Relaxed structures: PbSn2HgTe4

In PbSn2HgTe4, one Sn atom in 8 was replaced by Cu, Sb or Au. All runs used one cell of 32 atoms, in which the atoms and the lattice relaxed.

Cu substituting for Sn in PbSn2HgTe4 (Pmmm), 1 in 8, relaxed in r2SCAN (VASP) (doubtful: the cells may differ in a second way, such as a distortion that only some of them made, so their differences needn't come from the stated change):
{"group": "Fmm2", "cell": {"a": 12.569, "b": 17.808, "c": 17.942}, "sites": [["Cu", "4a", 0, 0, 0.2873], ["Hg", "16e", 0.2463, 0.1251, 0.3777], ["Pb", "16e", 0.2483, 0.1227, 0.1283], ["Sn", "4a", 0, 0, 0.4992], ["Sn", "4a", 0, 0, 0.7524], ["Sn", "4a", 0, 0, 0.999], ["Sn", "8c", 0, 0.2485, 0.2526], ["Sn", "8c", 0, 0.2488, 0.9999], ["Te", "8b", 0.25, 0.25, 0.2529], ["Te", "8b", 0.25, 0.25, 0.4934], ["Te", "8c", 0, 0.1216, 0.3645], ["Te", "8c", 0, 0.1238, 0.6192], ["Te", "8c", 0, 0.1253, 0.8699], ["Te", "8c", 0, 0.1281, 0.1159], ["Te", "8d", 0.2303, 0, 0.2564], ["Te", "8d", 0.2497, 0, 0.9941]]}

Cu substituting for Sn in PbSn2HgTe4 (Pmmm), 1 in 8, relaxed in PBEsol (VASP):
{"group": "Fmm2", "cell": {"a": 12.419, "b": 17.574, "c": 17.577}, "sites": [["Cu", "4a", 0, 0, 0.278], ["Hg", "16e", 0.2473, 0.1253, 0.3758], ["Pb", "16e", 0.2485, 0.1232, 0.127], ["Sn", "4a", 0, 0, 0.497], ["Sn", "4a", 0, 0, 0.7504], ["Sn", "4a", 0, 0, 0.9983], ["Sn", "8c", 0, 0.2486, 0.2501], ["Sn", "8c", 0, 0.2487, 0.9987], ["Te", "8b", 0.25, 0.25, 0.2549], ["Te", "8b", 0.25, 0.25, 0.4943], ["Te", "8c", 0, 0.1199, 0.3664], ["Te", "8c", 0, 0.1242, 0.6224], ["Te", "8c", 0, 0.125, 0.8725], ["Te", "8c", 0, 0.1263, 0.121], ["Te", "8d", 0.2245, 0, 0.2574], ["Te", "8d", 0.2495, 0, 0.9945]]}

Sb substituting for Sn in PbSn2HgTe4 (Pmmm), 1 in 8, relaxed in r2SCAN (VASP) (doubtful: the cells may differ in a second way, such as a distortion that only some of them made, so their differences needn't come from the stated change):
{"group": "Fmm2", "cell": {"a": 12.768, "b": 17.913, "c": 17.939}, "sites": [["Hg", "16e", 0.2461, 0.1264, 0.62], ["Pb", "16e", 0.2499, 0.1244, 0.3728], ["Sb", "4a", 0, 0, 0.239], ["Sn", "4a", 0, 0, 0.5017], ["Sn", "4a", 0, 0, 0.7438], ["Sn", "4a", 0, 0, 0.9999], ["Sn", "8c", 0, 0.2492, 0.7489], ["Sn", "8c", 0, 0.2492, 0.4969], ["Te", "8b", 0.25, 0.25, 0.005], ["Te", "8b", 0.25, 0.25, 0.2457], ["Te", "8c", 0, 0.1225, 0.1315], ["Te", "8c", 0, 0.1248, 0.6307], ["Te", "8c", 0, 0.1255, 0.3817], ["Te", "8c", 0, 0.1261, 0.881], ["Te", "8d", 0.2481, 0, 0.2446], ["Te", "8d", 0.2499, 0, 0.0061]]}

Sb substituting for Sn in PbSn2HgTe4 (Pmmm), 1 in 8, relaxed in PBEsol (VASP):
{"group": "Fmm2", "cell": {"a": 12.561, "b": 17.693, "c": 17.618}, "sites": [["Hg", "16e", 0.249, 0.1255, 0.626], ["Pb", "16e", 0.2498, 0.1253, 0.3751], ["Sb", "4a", 0, 0, 0.0024], ["Sn", "4a", 0, 0, 0.2488], ["Sn", "4a", 0, 0, 0.5011], ["Sn", "4a", 0, 0, 0.7478], ["Sn", "8c", 0, 0.2492, 0.5012], ["Sn", "8c", 0, 0.2495, 0.7486], ["Te", "8b", 0.25, 0.25, 0.0061], ["Te", "8b", 0.25, 0.25, 0.2443], ["Te", "8c", 0, 0.1238, 0.1236], ["Te", "8c", 0, 0.1246, 0.8748], ["Te", "8c", 0, 0.1247, 0.6243], ["Te", "8c", 0, 0.1253, 0.3744], ["Te", "8d", 0.2467, 0, 0.0061], ["Te", "8d", 0.2499, 0, 0.7443]]}

Au substituting for Sn in PbSn2HgTe4 (Pmmm), 1 in 8, relaxed in r2SCAN (VASP) (doubtful: the cells may differ in a second way, such as a distortion that only some of them made, so their differences needn't come from the stated change):
{"group": "Fmm2", "cell": {"a": 12.586, "b": 17.827, "c": 17.871}, "sites": [["Au", "4a", 0, 0, 0.2655], ["Hg", "16e", 0.247, 0.1245, 0.3771], ["Pb", "16e", 0.2485, 0.1243, 0.1271], ["Sn", "4a", 0, 0, 0.0009], ["Sn", "4a", 0, 0, 0.4998], ["Sn", "4a", 0, 0, 0.7518], ["Sn", "8c", 0, 0.2493, 0.2535], ["Sn", "8c", 0, 0.2497, 0.9981], ["Te", "8b", 0.25, 0.25, 0.2543], ["Te", "8b", 0.25, 0.25, 0.4946], ["Te", "8c", 0, 0.1234, 0.3692], ["Te", "8c", 0, 0.1244, 0.8709], ["Te", "8c", 0, 0.1247, 0.6205], ["Te", "8c", 0, 0.1267, 0.1193], ["Te", "8d", 0.2311, 0, 0.2566], ["Te", "8d", 0.2497, 0, 0.9956]]}

Au substituting for Sn in PbSn2HgTe4 (Pmmm), 1 in 8, relaxed in PBEsol (VASP):
{"group": "Fmm2", "cell": {"a": 12.45, "b": 17.52, "c": 17.561}, "sites": [["Au", "4a", 0, 0, 0.2473], ["Hg", "16e", 0.2479, 0.1244, 0.1253], ["Pb", "16e", 0.2489, 0.125, 0.3745], ["Sn", "4a", 0, 0, 0.0014], ["Sn", "4a", 0, 0, 0.5005], ["Sn", "4a", 0, 0, 0.7488], ["Sn", "8c", 0, 0.2494, 0.2487], ["Sn", "8c", 0, 0.2499, 0.0022], ["Te", "8b", 0.25, 0.25, 0.0066], ["Te", "8b", 0.25, 0.25, 0.2445], ["Te", "8c", 0, 0.1198, 0.1301], ["Te", "8c", 0, 0.1208, 0.3714], ["Te", "8c", 0, 0.1248, 0.8748], ["Te", "8c", 0, 0.125, 0.6253], ["Te", "8d", 0.2361, 0, 0.2434], ["Te", "8d", 0.2499, 0, 0.5044]]}
